Relaxed structures: SrAlVO5

One point defect at a time was put into SrAlVO5: O vacancy (4-fold site); Sr vacancy. The perfect cell has 32 atoms. Its lattice was held, and the atoms relaxed.

SrAlVO5 (C2/c), relaxed in r2SCAN:
{"group": "C2/c", "cell": {"a": 6.778, "b": 9.062, "c": 6.845, "beta": 111.22}, "sites": [["Al", "4a", 0, 0, 0], ["O", "4e", 0, 0.0568, 0.25], ["O", "8f", 0.1006, 0.2011, 0.6068], ["O", "8f", 0.1877, 0.4262, 0.9163], ["Sr", "4e", 0, 0.3249, 0.25], ["V", "4e", 0, 0.3138, 0.75]]}

SrAlVO5 (C2/c), relaxed in PBEsol:
{"group": "C2/c", "cell": {"a": 6.759, "b": 9.038, "c": 6.85, "beta": 111.38}, "sites": [["Al", "4a", 0, 0, 0], ["O", "4e", 0, 0.0579, 0.25], ["O", "8f", 0.1007, 0.2024, 0.6067], ["O", "8f", 0.1888, 0.4285, 0.9157], ["Sr", "4e", 0, 0.324, 0.25], ["V", "4e", 0, 0.3154, 0.75]]}

A neutral O vacancy (4-fold site) in SrAlVO5 (C2/c), 32-atom cell, spin-polarized, relaxed in r2SCAN (doubtful: the result may have an error that comes from the set-up or the analysis):
31
Lattice="6.7782 0 0.0108 -0.9019 -4.5312 -6.3826 -0.9019 4.5312 -6.3826" pbc="T T T"
O 4.383 -0.551 -11.212
O 3.41 1.846 -10.123
O 1.902 -0.46 -10.01
Al 3.695 0.035 -9.566
O 4.015 -1.778 -8.959
O -1.221 0.626 -9.049
O 0.74 2.668 -8.99
V 2.914 -2.771 -8.089
V -0.327 1.674 -8.07
Sr 3.036 3.063 -7.87
Sr -0.609 -1.696 -7.844
O 3.155 0.617 -7.775
O 1.814 -1.771 -7.201
O 5.461 2.672 -7.093
O 3.735 -3.656 -6.95
O 0.472 0.639 -6.94
Al 2.105 -0.085 -6.587
Al -0.507 4.401 -6.269
O 1.218 3.813 -5.974
O 4.673 -0.887 -5.837
O -0.266 -2.833 -5.555
Sr 2.152 -2.892 -4.911
O 1.964 -0.357 -4.877
Sr 5.242 1.504 -4.819
V 5.461 -1.788 -4.679
V 1.838 2.915 -4.527
O 0.722 1.783 -3.785
O 6.234 -0.638 -3.677
Al 1.223 0.038 -3.212
O 3.11 0.636 -2.776
O 0.653 0.462 -1.535

A neutral O vacancy (4-fold site) in SrAlVO5 (C2/c), 32-atom cell, spin-polarized, relaxed in PBEsol (doubtful: the result may have an error that comes from the set-up or the analysis):
31
Lattice="6.7587 0 -0.0035 -0.8859 -4.5189 -6.3783 -0.8859 4.5189 -6.3783" pbc="T T T"
O 4.388 -0.56 -11.209
O 3.407 1.851 -10.14
O 1.904 -0.478 -10.023
Al 3.709 0.033 -9.567
O 4.037 -1.786 -8.955
O -1.202 0.616 -9.034
O 0.756 2.661 -8.984
V 2.939 -2.778 -8.075
V -0.307 1.667 -8.055
Sr 3.043 3.045 -7.885
Sr -0.569 -1.678 -7.841
O 3.161 0.624 -7.804
O 1.838 -1.777 -7.184
O 5.453 2.67 -7.094
O 3.758 -3.674 -6.936
O 0.5 0.636 -6.931
Al 2.151 -0.082 -6.574
Al -0.526 4.392 -6.276
O 1.225 3.813 -5.972
O 4.647 -0.856 -5.866
O -0.271 -2.814 -5.561
Sr 2.135 -2.894 -4.907
O 1.98 -0.372 -4.863
Sr 5.237 1.515 -4.818
V 5.435 -1.764 -4.705
V 1.846 2.893 -4.56
O 0.736 1.796 -3.793
O 6.219 -0.618 -3.707
Al 1.235 0.03 -3.207
O 3.108 0.621 -2.766
O 0.644 0.479 -1.543

A neutral Sr vacancy in SrAlVO5 (C2/c), 32-atom cell, spin-polarized, relaxed in r2SCAN:
31
Lattice="6.7782 0 0.0108 -0.9019 -4.5312 -6.3826 -0.9019 4.5312 -6.3826" pbc="T T T"
O 4.359 -0.531 -11.112
O 1.953 -0.628 -10.168
Al 3.792 0.003 -9.501
O -1.194 0.772 -9.053
O 4.109 -1.832 -8.883
V 3.109 -2.831 -7.971
O 3.109 0.549 -7.971
V -0.28 1.705 -7.977
Sr 3.109 2.949 -7.971
O 2.109 -1.832 -7.059
O 5.462 2.759 -7.04
O 3.972 -3.909 -6.9
O 0.634 0.772 -6.901
Al 2.426 0.003 -6.441
Al 5.727 -4.475 -6.333
O -0.545 -2.767 -5.784
O 4.265 -0.628 -5.775
O 2.891 1.837 -5.667
O 0.945 3.834 -5.724
V 5.241 -1.693 -4.861
Sr 1.812 -2.984 -4.801
O 1.859 -0.531 -4.831
Sr 5.308 1.547 -4.759
V 1.878 2.839 -4.699
O 4.229 -2.694 -3.893
O 6.175 -0.697 -3.836
O 0.886 1.764 -3.787
Al 1.393 0.057 -3.228
O 3.148 0.622 -2.66
O 1.658 -1.772 -2.521
O 0.622 0.325 -1.594

A neutral Sr vacancy in SrAlVO5 (C2/c), 32-atom cell, spin-polarized, relaxed in PBEsol:
31
Lattice="6.7587 0 -0.0035 -0.8859 -4.5189 -6.3783 -0.8859 4.5189 -6.3783" pbc="T T T"
O 4.363 -0.529 -11.149
O 1.978 -0.604 -10.176
Al 3.808 -0.003 -9.525
O -1.184 0.726 -9.05
O 4.106 -1.829 -8.906
O 0.775 2.699 -8.901
V 3.117 -2.831 -7.975
O 3.117 0.548 -7.975
V -0.263 1.659 -7.973
Sr 3.117 2.953 -7.975
O 2.127 -1.829 -7.044
O 5.458 2.699 -7.05
O 3.981 -3.907 -6.915
O 0.659 0.726 -6.896
Al 5.774 -4.467 -6.376
Al 2.426 -0.003 -6.425
O -0.521 -2.736 -5.761
O 4.256 -0.604 -5.774
O 2.882 1.846 -5.685
O 0.932 3.854 -5.719
V 5.244 -1.671 -4.862
Sr 1.835 -2.96 -4.809
O 1.871 -0.529 -4.801
Sr 5.284 1.559 -4.763
V 1.875 2.848 -4.709
O 4.238 -2.673 -3.887
O 6.188 -0.665 -3.853
O 0.882 1.783 -3.807
Al 1.345 0.052 -3.196
O 3.138 0.612 -2.657
O 0.623 0.346 -1.595
